Relaxed structures: HfTaNbC3

The Hf and Ta atoms of HfTaNbC3 were arranged in different patterns on the sites that they share. All patterns used one cell of 12 atoms with 4 of these sites, and the atoms and the lattice relaxed.

HfTaNbC3 (P-3m1), P-3m1 order with 33% unlike pairs, relaxed in PBE (VASP):
{"group": "P-3m1", "cell": {"a": 3.202, "c": 15.719}, "sites": [["C", "2c", 0, 0, 0.2442], ["C", "2d", "1/3", "2/3", 0.4179], ["C", "2d", "1/3", "2/3", 0.9172], ["Hf", "2d", "1/3", "2/3", 0.6675], ["Nb", "1a", 0, 0, 0], ["Nb", "1b", 0, 0, 0.5], ["Ta", "2d", "1/3", "2/3", 0.1626]]}

HfTaNbC3 (P-3m1), P-3m1 order with 0% unlike pairs, relaxed in PBE (VASP):
{"group": "P-3m1", "cell": {"a": 3.208, "c": 15.688}, "sites": [["C", "1a", 0, 0, 0], ["C", "1b", 0, 0, 0.5], ["C", "2d", "1/3", "2/3", 0.1732], ["C", "2d", "1/3", "2/3", 0.6621], ["Hf", "2d", "1/3", "2/3", 0.9136], ["Nb", "2c", 0, 0, 0.2558], ["Ta", "2d", "1/3", "2/3", 0.4165]]}
